ZnTa2O6 (Imm2)

The starting structure is a calculated one from the Alexandria database (agm003222464).

How was it computed?
The geometry is from HSE06 (420 eV cutoff) under symmetry constraints. Values from r2SCAN, the machine-learned potential MACE-MPA-0 and r2SCAN+rVV10 follow a separate relaxation.

Computing times, on virtual CPUs of a shared Intel Xeon server
Method | k-points | One run
HSE06 | 7×7×7 | 1.8 min on 4 CPUs
r2SCAN | 7×7×7 | 1.7 min on 1 CPU
r2SCAN+rVV10 | 7×7×7 | 78 s on 1 CPU
HISS | 3×3×3 | 44 s on 1 CPU
MACE-MPA-0 | n/a | under 1 s on 1 CPU
One run is the wall time to compute the 9-atom cell from scratch, at fixed geometry with those k-points, plus any analysis of its bands, orbitals and charges, which differs between methods. Semilocal runs correct the energies, forces and stresses of HISS for a coarse k-mesh, and a single run's time leaves them out.

Where are the atoms?
The crystal is orthorhombic (Imm2). Its primitive cell in fractional coordinates:
a, b, c = 5.344, 5.344, 5.344 Å; α, β, γ = 116.6°, 91.08°, 122.24°
O 0.3816 0.3816 0
O 0.1425 0.6425 0.5
O 0.6317 0.0452 0.0419
O 0.0033 0.5897 0.9581
O 0.6317 0.5897 0.5865
O 0.0033 0.0452 0.4135
Zn 0.9998 0.9998 0
Ta 0.2756 0.5316 0.7441
Ta 0.7875 0.5316 0.2559

Ta has 6 O at 1.91 to 2.07 Å; Zn has 5 O at 1.97 to 2.11 Å.

What is known of its stability?
At 0 K, PBEsol in a DFT program finds no imaginary vibration at the zone centre.

What does the calculation predict?
Property | Method and value
Band gap (eV) | HSE06 gives 4.48, r2SCAN gives 3.40, r2SCAN+rVV10 gives 3.42
Formation energy (eV/atom) | HSE06 gives −2.603, r2SCAN gives −2.744, MACE-MPA-0 gives −2.669, r2SCAN+rVV10 gives −2.781
Volume per atom (Å³) | HSE06 gives 12.06, r2SCAN gives 12.05, MACE-MPA-0 gives 12.46, r2SCAN+rVV10 gives 11.95
Bulk modulus (GPa) | MACE-MPA-0 gives 171
Harmonic-mean electron mass (m_e) | r2SCAN+rVV10 gives 0.780
Shear modulus (GPa) | MACE-MPA-0 gives 71
Debye temperature from elasticity (K) | MACE-MPA-0 gives 434

In HSE06 the gap is indirect.